Computed properties of AuAgS4 (P2/c)

AuAgS4 was modelled from AuAgTe4 (P2/c) by replacing Te by S.

Structure relaxed by r2SCAN in the program VASP. Also run on that structure: the hybrid HSE06 (VASP). Relaxed separately: PBEsol (VASP).

Computing times, on virtual CPUs of a shared Intel Xeon server
Method | k-points | One run
r2SCAN (VASP) | 4×7×4 | 4.7 min on 2 CPUs
PBEsol (VASP) | 4×7×4 | 3.6 min on 1 CPU
SCAN (VASP) | 4×7×4 | 9.1 min on 1 CPU
HSE06 (VASP) | 2×4×2 | 4.2 min on 8 CPUs
One run is the wall time to compute the 12-atom cell from scratch, at fixed geometry with those k-points, plus any analysis of its bands, orbitals and charges, which differs between methods. Semilocal runs correct the energies, forces and stresses of HSE06 (VASP) for a coarse k-mesh, and a single run's time leaves them out.

The formation energy's elemental references include the S8 molecule. The thermal expansion is from quasi-harmonic theory to first order, for the perfect crystal. Against 74 measured crystals, r2SCAN's mean coefficient was typically 10% off, and one time in ten 30% or more. PBEsol's was no worse, at 9% and 21%. The phonons were computed in supercells, with k-meshes of their own. The learned potential's expansion is only a rough guide: typically 10% off PBEsol's, and at times a third or more. The HSE06 k-mesh is coarse, which can put its gap about 0.1 eV off.

Band gap (eV): r2SCAN gives 0.51, HSE06 gives 1.04, PBEsol gives 0.23
Formation energy (eV/atom): r2SCAN gives −0.089, PBEsol gives −0.064
Volume per atom (Å³): r2SCAN gives 20.85, PBEsol gives 19.64
Mean linear thermal expansion coefficient at 300 K (10⁻⁶/K): r2SCAN gives 15.2, PBEsol gives 14.5

In r2SCAN the gap is indirect; the valence edge is mainly S p and Ag d; the conduction edge is mainly S p and Au d.

At 0 K, r2SCAN finds no imaginary vibration at the zone centre.

The crystal is monoclinic (P2/c). Its primitive cell in extended XYZ format, in Å:
12
Lattice="8.0387 0 0.3457 0 4.2415 0 -4.896 0 7.1291" pbc="T T T"
Ag -3.672 0.071 5.347
Ag -1.224 4.171 1.782
S -1.676 1.805 5.071
S 4.819 2.436 2.404
S 2.371 1.805 5.969
S 0.772 2.436 1.506
S -0.31 0.683 4.033
S 3.452 3.558 3.442
S 1.004 0.683 7.007
S 2.138 3.558 0.468
Au 1.571 2.121 3.737
Au 4.019 2.121 0.173